Al5InN5As (Cm)

This crystal was modelled from In6N5As (P31m; itself made from InN by substitution) by replacing 83.3% of the In by Al in an ordered pattern.

How was it computed?
The geometry is from r2SCAN (VASP, 520 eV cutoff) under symmetry constraints. Single-point runs followed with the hybrid HSE06 (VASP). Values from PBEsol (VASP) follow a separate relaxation.

Computing times, on virtual CPUs of a shared AMD EPYC server
Method | k-points | One run
r2SCAN (VASP) | 5×5×4 | not given
r2SCAN (GPAW) | 5×5×4 | 16 min on 8 CPUs
PBEsol (VASP) | 5×5×4 | not given
r2SCAN+rVV10 (VASP) | 5×5×4 | not given
MGGAC (VASP) | 5×5×4 | not given
HSE06 (VASP) | 3×3×3 | not given
One run is the wall time to compute the 12-atom cell from scratch, at fixed geometry with those k-points, plus any analysis of its bands, orbitals and charges, which differs between methods.

Where are the atoms?
The crystal is monoclinic (Cm). Its primitive cell in POSCAR format:
Al5InN5As
1.0
2.8239 0.069 4.8911
2.9789 -0.0345 -4.9806
0.0323 5.3093 0.0559
N As Al In
5 1 5 1
Direct
0.324 0.6296 0.1297
0.0011 0.3559 0.6242
0.6453 0.6441 0.6242
0.6944 0.3704 0.1297
0.3517 0 0.5807
0.9701 0 0.1239
0.3319 0.6587 0.4877
0.0041 0.3919 0.9808
0.9964 0 0.5796
0.6123 0.6081 0.9808
0.6732 0.3413 0.4877
0.3954 0 0.9907

What does the calculation predict?
Band gap (eV): r2SCAN gives 2.28, HSE06 gives 2.77, PBEsol gives 1.63
Formation energy (eV/atom): r2SCAN gives −1.079, PBEsol gives −0.943
Volume per atom (Å³): r2SCAN gives 12.67, PBEsol gives 12.69
Harmonic-mean electron mass (m_e): r2SCAN gives 0.249, PBEsol gives 0.223
Harmonic-mean hole mass (m_e): r2SCAN gives 0.49, PBEsol gives 0.44

In r2SCAN the gap is direct; the valence edge is mainly N p and As p; the conduction edge is mainly N s and Al s.

What is known of its stability?
At 0 K, the machine-learned potential MACE-MPA-0 finds no imaginary vibration in a supercell of 24 atoms. Its r2SCAN energy of mixing from In6N5As and Al6N5As in the P31m structure is +48 meV/atom.